Sb4AlN5 (I-4m2)

Sb4AlN5 was derived from In4AlAs5 (I-4m2; itself made from InAs by substitution) by replacing As by N, then replacing In by Sb.

r2SCAN: meta-GGA DFT (our DFT code), gave the structure
HSE06: hybrid DFT (our DFT code), relaxed for itself

Computing times, on virtual CPUs of a shared AMD EPYC server
Method | k-points | One run
r2SCAN (our DFT code) | 10×10×10 | 2.9 min on 1 CPU
r2SCAN+D3(BJ)-ATM+SOC (our DFT code) | 10×10×10 | 3.7 min on 2 CPUs
HSE06 (our DFT code) | 10×10×10 | 2.5 min on 16 CPUs
One run is the wall time to compute the 10-atom cell from scratch, at fixed geometry with those k-points, plus any analysis of its bands, orbitals and charges, which differs between methods.

The cell's proportions changed by 34% as it relaxed. A machine-learned potential finds that this structure, once disturbed, distorts and gains at least 184 meV per atom. HSE06 tends to make a metal's bands too wide and its moments too large, so a GGA is often nearer to measurement. The density of states is a broadened average over interpolated bands, and can be 20% or more from the value at the Fermi level itself.

Formation energy (eV/atom): r2SCAN gives 0.437, HSE06 gives 0.588
Volume per atom (Å³): r2SCAN gives 16.84, HSE06 gives 16.73
Density of states at E_F (states/eV per atom): r2SCAN gives 0.36, HSE06 gives 0.31
Highest phonon at Γ (cm⁻¹): r2SCAN gives 670

It has no band gap in r2SCAN, and the states at the Fermi level are mainly Sb p and N p. It has none in HSE06 either. In VASP, PBEsol gives a formation energy of 0.346 eV/atom (while in our DFT code it gives 0.396 eV/atom). LDA in the program VASP disagrees on the formation energy, giving 0.205 eV/atom. VdW-DF2 in the program VASP disagrees on the volume per atom, giving 18.24 Å³.

At 0 K, r2SCAN finds it unstable, with imaginary vibration at the zone centre (down to 318i cm⁻¹). In r2SCAN it is unstable against its elements.

The crystal is tetragonal (I-4m2). Its primitive cell in extended XYZ format, in Å:
10
Lattice="0 -3.2563 0 -3.2563 0 0 1.6281 -1.6281 -15.8825" pbc="T T T"
Al 0 -1.628 -7.941
N 0 -3.256 -6.948
N -1.628 -1.628 -8.935
N 0 -3.256 -13.191
N 0 0 0
N -1.628 -1.628 -2.692
Sb -1.628 -3.256 -10.448
Sb 0 -1.628 -14.319
Sb 0 -1.628 -1.564
Sb -1.628 -3.256 -5.434